Computed properties of Mo2AlN (P-6m2)

This crystal was derived from Mo2RuN (P-6m2) by replacing Ru by Al.

VASP relaxed the cell in r2SCAN, with PBE PAW potentials (N, Al, Mo_sv), a 520 eV cutoff, Gaussian smearing of 0.1 eV. That geometry also served for RPA@r2SCAN (VASP). A copy was also relaxed with PBEsol (VASP) and the machine-learned potential PET-MAD-S 1.6.

Computing times, on virtual CPUs of a shared Intel Xeon server
Method | k-points | One run
r2SCAN (VASP) | 16×16×5 | not given
r2SCAN (GPAW) | 16×16×5 | 2 min on 4 CPUs
PBEsol (VASP) | 16×16×5 | not given
rMS-RPBEl (VASP) | 16×16×5 | not given
SCAN (VASP) | 16×16×5 | not given
RPA@r2SCAN (VASP) | n/a | not given
PET-MAD-S 1.6 | n/a | under 1 s on 1 CPU
PBEsol+DMFT (w2dynamics) | 26×26×8 | not given
One run is the wall time to compute the 4-atom cell from scratch, at fixed geometry with those k-points, plus any analysis of its bands, orbitals and charges, which differs between methods. The RPA's time for a cell covers about twenty starts of its program, on the primitive cell and several k-meshes, which count as one run. DMFT's k-points and times are for primitive cells, which can have fewer atoms, and one run covers its bands and all the iterations of its loop.

The RPA's numerical error is about 5 meV per atom in a crystal with a clear gap and 15 in one without, or at times three times that, so it doesn't resolve smaller differences. The density of states is a broadened average over interpolated bands, and can be 20% or more from the value at the Fermi level itself. The k-mesh alone can make changes of about 3% in the density of states, so its trend here is hardly resolved.

Hexagonal, P-6m2 (No. 187), with a = 2.825 Å, c = 7.369 Å
N 1f (2/3, 1/3, 1/2)
Mo 2g (0, 0, 0.305)
Al 1c (1/3, 2/3, 0)

Property | Method and value
Formation energy (eV/atom) | r2SCAN gives −0.346, PBEsol gives −0.388, RPA@r2SCAN gives −0.275, PET-MAD-S 1.6 gives −0.390
Volume per atom (Å³) | r2SCAN gives 12.74, PBEsol gives 12.55, PET-MAD-S 1.6 gives 12.59
Bulk modulus (GPa) | PET-MAD-S 1.6 gives 198
Density of states within 0.4 eV of E_F (states/eV per atom) | r2SCAN gives 0.63, PBEsol gives 0.67

It has no band gap in r2SCAN, and the states at the Fermi level are mainly Mo d. Dynamical mean-field theory (PBEsol+DMFT in w2dynamics; U = 3.7 eV and J = 0.53 eV on Mo d; a static U of 6 eV on N p) describes the paramagnet at 600 K. Such results depend on U and J, and some true Mott insulators stay metals. The paramagnet is a Fermi liquid. It has a mass enhancement of 1.1 and no large unscreened d moment.

At 0 K, PET-MAD-S 1.6 finds no imaginary vibration in a supercell of 64 atoms.